Computed properties of Al3PAs2 (C222)

This crystal was built from In3PAs2 (I-4m2; itself made from InAs by substitution) by replacing In by Al, then rearranging the P and As atoms into a pattern of space group C222.

How was it computed?
GPAW relaxed the cell in PBE, with GPAW's PBE PAW data sets, plane waves to 350 eV, Gaussian smearing of 0.02 eV. That geometry also served for SCAN (VASP). A copy was also relaxed with the machine-learned potential PET-OMat-S.

Computing times, on virtual CPUs of a shared server
Method | k-points | One run
PBE (GPAW) | 5×5×5 | 1.9 min on 2 CPUs
SCAN (VASP) | 5×5×5 | not given
PET-OMat-S | n/a | under 1 s on 1 CPU
One run is the wall time to compute the 12-atom cell from scratch, at fixed geometry with those k-points, plus any analysis of its bands, orbitals and charges, which differs between methods.

The formation energy's elemental references include orthorhombic P.

Where are the atoms?
The crystal is orthorhombic (C222). Its primitive cell in POSCAR format:
Al3PAs2
1.0
-4.0023 4.0023 0
-4.0017 -4.0017 0
2.0009 2.0009 8.4868
P As Al
2 4 6
Direct
0 0.4994 0.9987
0 0.834 0.668
0.5 0.9985 0.997
0.5 0.3349 0.6697
0 0.1667 0.3333
0.5 0.6667 0.3333
0.7533 0.9969 0.5042
0.2467 0.5072 0.5042
0.7533 0.3364 0.1625
0.2467 0.8261 0.1625
0.7615 0.6667 0.8333
0.2385 0.1667 0.8333

What does the calculation predict?
Band gap (eV): PBE gives 1.35, SCAN gives 1.64
Formation energy (eV/atom): PBE gives −0.531, PET-OMat-S gives −0.525
Volume per atom (Å³): PBE gives 22.65, PET-OMat-S gives 22.61
Bulk modulus (GPa): PET-OMat-S gives 72
Harmonic-mean electron mass (m_e): PBE gives 0.310

In PBE the gap is indirect; the valence edge is mainly As p and P p; the conduction edge is mainly Al p and As s.

What is known of its stability?
At 0 K, PET-OMat-S finds no imaginary vibration in a supercell of 48 atoms.